Relaxed structures: Ca2MgPt4Si3

In Ca2MgPt4Si3, one Si atom in 12 (4-fold site) was replaced by Ni, In or Pb. All runs used one cell of 40 atoms, in which the atoms and the lattice relaxed.

Ca2MgPt4Si3 (P-4m2), relaxed in r2SCAN (VASP):
{"group": "P-4m2", "cell": {"a": 4.187, "c": 10.247}, "sites": [["Ca", "2g", 0, 0.5, 0.2538], ["Mg", "1a", 0, 0, 0], ["Pt", "1c", 0.5, 0.5, 0.5], ["Pt", "1d", 0, 0, 0.5], ["Pt", "2g", 0, 0.5, 0.8573], ["Si", "1b", 0.5, 0.5, 0], ["Si", "2g", 0, 0.5, 0.627]]}

Ca2MgPt4Si3 (P-4m2), relaxed in PBEsol (VASP):
{"group": "P-4m2", "cell": {"a": 4.151, "c": 10.277}, "sites": [["Ca", "2g", 0, 0.5, 0.2541], ["Mg", "1a", 0, 0, 0], ["Pt", "1c", 0.5, 0.5, 0.5], ["Pt", "1d", 0, 0, 0.5], ["Pt", "2g", 0, 0.5, 0.8566], ["Si", "1b", 0.5, 0.5, 0], ["Si", "2g", 0, 0.5, 0.6278]]}

Ca2MgPt4Si3 (P-4m2), relaxed in SG4 (VASP):
{"group": "P-4m2", "cell": {"a": 4.138, "c": 10.305}, "sites": [["Ca", "2g", 0, 0.5, 0.2539], ["Mg", "1a", 0, 0, 0], ["Pt", "1c", 0.5, 0.5, 0.5], ["Pt", "1d", 0, 0, 0.5], ["Pt", "2g", 0, 0.5, 0.8564], ["Si", "1b", 0.5, 0.5, 0], ["Si", "2g", 0, 0.5, 0.6284]]}

Ni substituting for Si (4-fold site) in Ca2MgPt4Si3 (P-4m2), 1 in 12, relaxed in r2SCAN (VASP):
{"group": "I-4m2", "cell": {"a": 8.302, "c": 20.799}, "sites": [["Ca", "8i", 0, 0.2465, 0.873], ["Ca", "8i", 0, 0.2471, 0.3734], ["Mg", "8g", 0.2413, 0.2413, 0], ["Ni", "2a", 0, 0, 0], ["Pt", "2c", 0, 0.5, 0.25], ["Pt", "2d", 0, 0.5, 0.75], ["Pt", "4e", 0, 0, 0.2516], ["Pt", "8h", 0.2478, 0.2522, 0.75], ["Pt", "8i", 0, 0.2507, 0.5695], ["Pt", "8i", 0, 0.2631, 0.076], ["Si", "2b", 0, 0, 0.5], ["Si", "4f", 0, 0.5, 0.5008], ["Si", "8i", 0, 0.2486, 0.1887], ["Si", "8i", 0, 0.251, 0.6842]]}

Ni substituting for Si (4-fold site) in Ca2MgPt4Si3 (P-4m2), 1 in 12, relaxed in PBEsol (VASP):
{"group": "I-4m2", "cell": {"a": 8.219, "c": 20.903}, "sites": [["Ca", "8i", 0, 0.2456, 0.873], ["Ca", "8i", 0, 0.2472, 0.3733], ["Mg", "8g", 0.2404, 0.2404, 0], ["Ni", "2a", 0, 0, 0], ["Pt", "2c", 0, 0.5, 0.25], ["Pt", "2d", 0, 0.5, 0.75], ["Pt", "4e", 0, 0, 0.2519], ["Pt", "8h", 0.2478, 0.2522, 0.75], ["Pt", "8i", 0, 0.2508, 0.5698], ["Pt", "8i", 0, 0.2633, 0.0767], ["Si", "2b", 0, 0, 0.5], ["Si", "4f", 0, 0.5, 0.5004], ["Si", "8i", 0, 0.2484, 0.1882], ["Si", "8i", 0, 0.2513, 0.6836]]}

Ni substituting for Si (4-fold site) in Ca2MgPt4Si3 (P-4m2), 1 in 12, relaxed in SG4 (VASP):
{"group": "I-4m2", "cell": {"a": 8.189, "c": 20.979}, "sites": [["Ca", "8i", 0, 0.2457, 0.873], ["Ca", "8i", 0, 0.2468, 0.3732], ["Mg", "8g", 0.2407, 0.2407, 0], ["Ni", "2a", 0, 0, 0], ["Pt", "2c", 0, 0.5, 0.25], ["Pt", "2d", 0, 0.5, 0.75], ["Pt", "4e", 0, 0, 0.2517], ["Pt", "8h", 0.248, 0.252, 0.75], ["Pt", "8i", 0, 0.2507, 0.5701], ["Pt", "8i", 0, 0.2638, 0.0767], ["Si", "2b", 0, 0, 0.5], ["Si", "4f", 0, 0.5, 0.5005], ["Si", "8i", 0, 0.2484, 0.1878], ["Si", "8i", 0, 0.2514, 0.6834]]}

In substituting for Si (4-fold site) in Ca2MgPt4Si3 (P-4m2), 1 in 12, relaxed in r2SCAN (VASP):
{"group": "I-4m2", "cell": {"a": 8.378, "c": 20.793}, "sites": [["Ca", "8i", 0, 0.2405, 0.3702], ["Ca", "8i", 0, 0.251, 0.8708], ["In", "2a", 0, 0, 0], ["Mg", "8g", 0.246, 0.246, 0.5], ["Pt", "2c", 0, 0.5, 0.25], ["Pt", "2d", 0, 0.5, 0.75], ["Pt", "4e", 0, 0, 0.2471], ["Pt", "8h", 0.2486, 0.2514, 0.25], ["Pt", "8i", 0, 0.2478, 0.5742], ["Pt", "8i", 0, 0.2827, 0.0735], ["Si", "2b", 0, 0, 0.5], ["Si", "4f", 0, 0.5, 0.5075], ["Si", "8i", 0, 0.25, 0.1872], ["Si", "8i", 0, 0.251, 0.6883]]}

In substituting for Si (4-fold site) in Ca2MgPt4Si3 (P-4m2), 1 in 12, relaxed in PBEsol (VASP):
{"group": "I-4m2", "cell": {"a": 8.3, "c": 20.856}, "sites": [["Ca", "8i", 0, 0.2399, 0.3698], ["Ca", "8i", 0, 0.2499, 0.8708], ["In", "2a", 0, 0, 0], ["Mg", "8g", 0.2466, 0.2466, 0.5], ["Pt", "2c", 0, 0.5, 0.25], ["Pt", "2d", 0, 0.5, 0.75], ["Pt", "4e", 0, 0, 0.2471], ["Pt", "8h", 0.2488, 0.2512, 0.25], ["Pt", "8i", 0, 0.2476, 0.5745], ["Pt", "8i", 0, 0.2858, 0.0738], ["Si", "2b", 0, 0, 0.5], ["Si", "4f", 0, 0.5, 0.5086], ["Si", "8i", 0, 0.2502, 0.1865], ["Si", "8i", 0, 0.2507, 0.6878]]}

In substituting for Si (4-fold site) in Ca2MgPt4Si3 (P-4m2), 1 in 12, relaxed in SG4 (VASP):
{"group": "I-4m2", "cell": {"a": 8.262, "c": 20.963}, "sites": [["Ca", "8i", 0, 0.2392, 0.3695], ["Ca", "8i", 0, 0.249, 0.871], ["In", "2a", 0, 0, 0], ["Mg", "8g", 0.2461, 0.2461, 0.5], ["Pt", "2c", 0, 0.5, 0.25], ["Pt", "2d", 0, 0.5, 0.75], ["Pt", "4e", 0, 0, 0.247], ["Pt", "8h", 0.2488, 0.2512, 0.25], ["Pt", "8i", 0, 0.2474, 0.5748], ["Pt", "8i", 0, 0.2879, 0.0739], ["Si", "2b", 0, 0, 0.5], ["Si", "4f", 0, 0.5, 0.5092], ["Si", "8i", 0, 0.2503, 0.186], ["Si", "8i", 0, 0.2509, 0.6875]]}

Pb substituting for Si (4-fold site) in Ca2MgPt4Si3 (P-4m2), 1 in 12, relaxed in r2SCAN (VASP):
{"group": "I-4m2", "cell": {"a": 8.396, "c": 20.818}, "sites": [["Ca", "8i", 0, 0.2394, 0.3695], ["Ca", "8i", 0, 0.252, 0.87], ["Mg", "8g", 0.2441, 0.2441, 0.5], ["Pb", "2a", 0, 0, 0], ["Pt", "2c", 0, 0.5, 0.25], ["Pt", "2d", 0, 0.5, 0.75], ["Pt", "4e", 0, 0, 0.2462], ["Pt", "8h", 0.2486, 0.2514, 0.25], ["Pt", "8i", 0, 0.2479, 0.5748], ["Pt", "8i", 0, 0.2892, 0.0742], ["Si", "2b", 0, 0, 0.5], ["Si", "4f", 0, 0.5, 0.509], ["Si", "8i", 0, 0.2508, 0.6888], ["Si", "8i", 0, 0.2509, 0.1873]]}

Pb substituting for Si (4-fold site) in Ca2MgPt4Si3 (P-4m2), 1 in 12, relaxed in PBEsol (VASP):
{"group": "I-4m2", "cell": {"a": 8.316, "c": 20.897}, "sites": [["Ca", "8i", 0, 0.2382, 0.3689], ["Ca", "8i", 0, 0.2511, 0.8699], ["Mg", "8g", 0.2442, 0.2442, 0.5], ["Pb", "2a", 0, 0, 0], ["Pt", "2c", 0, 0.5, 0.25], ["Pt", "2d", 0, 0.5, 0.75], ["Pt", "4e", 0, 0, 0.2458], ["Pt", "8h", 0.2484, 0.2516, 0.25], ["Pt", "8i", 0, 0.2474, 0.5755], ["Pt", "8i", 0, 0.2943, 0.0742], ["Si", "2b", 0, 0, 0.5], ["Si", "4f", 0, 0.5, 0.5108], ["Si", "8i", 0, 0.2504, 0.6887], ["Si", "8i", 0, 0.2514, 0.1864]]}

Pb substituting for Si (4-fold site) in Ca2MgPt4Si3 (P-4m2), 1 in 12, relaxed in SG4 (VASP):
{"group": "I-4m2", "cell": {"a": 8.277, "c": 21.004}, "sites": [["Ca", "8i", 0, 0.2374, 0.3685], ["Ca", "8i", 0, 0.2501, 0.8702], ["Mg", "8g", 0.2437, 0.2437, 0.5], ["Pb", "2a", 0, 0, 0], ["Pt", "2c", 0, 0.5, 0.25], ["Pt", "2d", 0, 0.5, 0.75], ["Pt", "4e", 0, 0, 0.2457], ["Pt", "8h", 0.2484, 0.2516, 0.25], ["Pt", "8i", 0, 0.2473, 0.5758], ["Pt", "8i", 0, 0.2967, 0.0742], ["Si", "2b", 0, 0, 0.5], ["Si", "4f", 0, 0.5, 0.5115], ["Si", "8i", 0, 0.2505, 0.6884], ["Si", "8i", 0, 0.2516, 0.1859]]}
